Relaxed structures: PbGe3Te4

Hydrostatic pressure was applied to PbGe3Te4. The atoms and the lattice relaxed at each pressure.

PbGe3Te4 (R3m), relaxed in BEEF-vdW (VASP):
{"group": "R3m", "cell": {"a": 8.729, "c": 11.959}, "sites": [["Ge", "9b", 0.1683, 0.3366, 0.3412], ["Pb", "3a", 0, 0, 0.9865], ["Te", "3a", 0, 0, 0.4596], ["Te", "9b", 0.0118, 0.5059, 0.4613]]}

PbGe3Te4 (R3m), relaxed in MS2 (GPAW):
{"group": "R3m", "cell": {"a": 8.528, "c": 10.805}, "sites": [["Ge", "9b", 0.167, 0.3341, 0.3316], ["Pb", "3a", 0, 0, 0.9872], ["Te", "3a", 0, 0, 0.466], ["Te", "9b", 0.0106, 0.5053, 0.4685]]}

PbGe3Te4 (R3m), at 1 GPa, relaxed in HSE06 (VASP):
{"group": "R3m", "cell": {"a": 8.532, "c": 11.212}, "sites": [["Ge", "9b", 0.1678, 0.3356, 0.3368], ["Pb", "3a", 0, 0, 0.9841], ["Te", "3a", 0, 0, 0.4639], ["Te", "9b", 0.0101, 0.505, 0.465]]}

PbGe3Te4 (R3m), at 1 GPa, relaxed in PBEsol (VASP):
{"group": "R3m", "cell": {"a": 8.511, "c": 10.706}, "sites": [["Ge", "9b", 0.1669, 0.3338, 0.3299], ["Pb", "3a", 0, 0, 0.9882], ["Te", "3a", 0, 0, 0.4669], ["Te", "9b", 0.0108, 0.5054, 0.4696]]}

PbGe3Te4 (R3m), at 1 GPa, relaxed in r2SCAN (VASP):
{"group": "R3m", "cell": {"a": 8.557, "c": 11.294}, "sites": [["Ge", "9b", 0.1677, 0.3354, 0.338], ["Pb", "3a", 0, 0, 0.9844], ["Te", "3a", 0, 0, 0.4627], ["Te", "9b", 0.0105, 0.5052, 0.4642]]}

PbGe3Te4 (R3m), at 1 GPa, relaxed in BEEF-vdW (VASP):
{"group": "R3m", "cell": {"a": 8.683, "c": 11.599}, "sites": [["Ge", "9b", 0.1678, 0.3356, 0.3387], ["Pb", "3a", 0, 0, 0.9855], ["Te", "3a", 0, 0, 0.4614], ["Te", "9b", 0.011, 0.5055, 0.4635]]}

PbGe3Te4 (R3m), at 1 GPa, relaxed in MS2 (GPAW):
{"group": "R3m", "cell": {"a": 8.481, "c": 10.651}, "sites": [["Ge", "9b", 0, 0.5, 0.9962], ["Pb", "3a", 0, 0, 0.988], ["Te", "3a", 0, 0, 0.4674], ["Te", "9b", 0.0104, 0.5052, 0.4699]]}

PbGe3Te4 (R3m), at 2 GPa, relaxed in HSE06 (VASP):
{"group": "R3m", "cell": {"a": 8.491, "c": 11.013}, "sites": [["Ge", "9b", 0.1675, 0.3351, 0.3349], ["Pb", "3a", 0, 0, 0.9842], ["Te", "3a", 0, 0, 0.465], ["Te", "9b", 0.0094, 0.5047, 0.4665]]}

PbGe3Te4 (R3m), at 2 GPa, relaxed in PBEsol (VASP):
{"group": "R3m", "cell": {"a": 8.469, "c": 10.582}, "sites": [["Ge", "9b", 0.0002, 0.5001, 0.9948], ["Pb", "3a", 0, 0, 0.9889], ["Te", "3a", 0, 0, 0.4682], ["Te", "9b", 0.0107, 0.5054, 0.4707]]}

PbGe3Te4 (R3m), at 2 GPa, relaxed in r2SCAN (VASP):
{"group": "R3m", "cell": {"a": 8.519, "c": 11.07}, "sites": [["Ge", "9b", 0.1674, 0.3348, 0.3359], ["Pb", "3a", 0, 0, 0.9847], ["Te", "3a", 0, 0, 0.4639], ["Te", "9b", 0.01, 0.505, 0.4658]]}

PbGe3Te4 (R3m), at 2 GPa, relaxed in BEEF-vdW (VASP):
{"group": "R3m", "cell": {"a": 8.637, "c": 11.345}, "sites": [["Ge", "9b", 0.1675, 0.3349, 0.3368], ["Pb", "3a", 0, 0, 0.9848], ["Te", "3a", 0, 0, 0.463], ["Te", "9b", 0.0102, 0.5051, 0.4651]]}

PbGe3Te4 (R3m), at 2 GPa, relaxed in MS2 (GPAW):
{"group": "R3m", "cell": {"a": 8.438, "c": 10.527}, "sites": [["Ge", "9b", 0.0007, 0.5004, 0.9943], ["Pb", "3a", 0, 0, 0.9891], ["Te", "3a", 0, 0, 0.4686], ["Te", "9b", 0.0106, 0.5053, 0.471]]}

PbGe3Te4 (R3m), at 3 GPa, relaxed in HSE06 (VASP):
{"group": "R3m", "cell": {"a": 8.453, "c": 10.857}, "sites": [["Ge", "9b", 0.1673, 0.3346, 0.3333], ["Pb", "3a", 0, 0, 0.9845], ["Te", "3a", 0, 0, 0.466], ["Te", "9b", 0.0089, 0.5045, 0.4678]]}

PbGe3Te4 (R3m), at 3 GPa, relaxed in PBEsol (VASP):
{"group": "R3m", "cell": {"a": 8.429, "c": 10.482}, "sites": [["Ge", "9b", 0.0007, 0.5003, 0.9933], ["Pb", "3a", 0, 0, 0.9897], ["Te", "3a", 0, 0, 0.4691], ["Te", "9b", 0.0109, 0.5054, 0.4716]]}

PbGe3Te4 (R3m), at 3 GPa, relaxed in r2SCAN (VASP):
{"group": "R3m", "cell": {"a": 8.48, "c": 10.903}, "sites": [["Ge", "9b", 0.1672, 0.3343, 0.3343], ["Pb", "3a", 0, 0, 0.9847], ["Te", "3a", 0, 0, 0.4651], ["Te", "9b", 0.0095, 0.5047, 0.467]]}

PbGe3Te4 (R3m), at 3 GPa, relaxed in BEEF-vdW (VASP):
{"group": "R3m", "cell": {"a": 8.595, "c": 11.143}, "sites": [["Ge", "9b", 0.1673, 0.3347, 0.3351], ["Pb", "3a", 0, 0, 0.9844], ["Te", "3a", 0, 0, 0.4642], ["Te", "9b", 0.0094, 0.5047, 0.4665]]}

PbGe3Te4 (R3m), at 3 GPa, relaxed in MS2 (GPAW):
{"group": "R3m", "cell": {"a": 8.398, "c": 10.426}, "sites": [["Ge", "9b", 0.0012, 0.5006, 0.9926], ["Pb", "3a", 0, 0, 0.9903], ["Te", "3a", 0, 0, 0.4695], ["Te", "9b", 0.0109, 0.5055, 0.472]]}
